Relaxed structures: Bi4S3Te3

In a sheet of Bi4S3Te3, every Bi atom was replaced by As, In, Sb or La. Each began in the structure of Bi4S3Te3, and the atoms and the in-plane lattice relaxed within its symmetry.

A sheet of As4S3Te3, unstable to distortion according to a learned potential, relaxed in PBEsol (GPAW):
10
Lattice="6.4775 0 0 0 3.7965 0 0 0 19.614" pbc="T T F"
Te 4.367 0 6.231
S 1.171 1.898 6.836
As 5.495 1.898 7.896
As 2.257 0 8.149
Te 0 0 9.807
S 3.239 1.898 9.807
As 4.221 0 11.465
As 0.983 1.898 11.718
S 5.306 1.898 12.778
Te 2.111 0 13.383

A sheet of In4S3Te3, unstable to distortion according to a learned potential, relaxed in PBEsol (GPAW) (doubtful):
10
Lattice="7.0441 0 0 0 3.8821 0 0 0 20.1871" pbc="T T F"
Te 4.797 0 6.56
S 1.517 1.941 7.036
In 6.24 1.941 7.964
In 2.575 0 8.376
Te 0 0 10.094
S 3.522 1.941 10.094
In 4.47 0 11.812
In 0.804 1.941 12.223
S 5.527 1.941 13.151
Te 2.247 0 13.627

A sheet of Sb4S3Te3, unstable to distortion according to a learned potential, relaxed in PBEsol (GPAW):
10
Lattice="6.8885 0 0 0 4.0366 0 0 0 20.0829" pbc="T T F"
Te 4.636 0 6.202
S 1.243 2.018 6.889
Sb 5.797 2.018 7.998
Sb 2.407 0 8.258
Te 0 0 10.041
S 3.444 2.018 10.041
Sb 4.481 0 11.825
Sb 1.092 2.018 12.084
S 5.645 2.018 13.194
Te 2.252 0 13.88
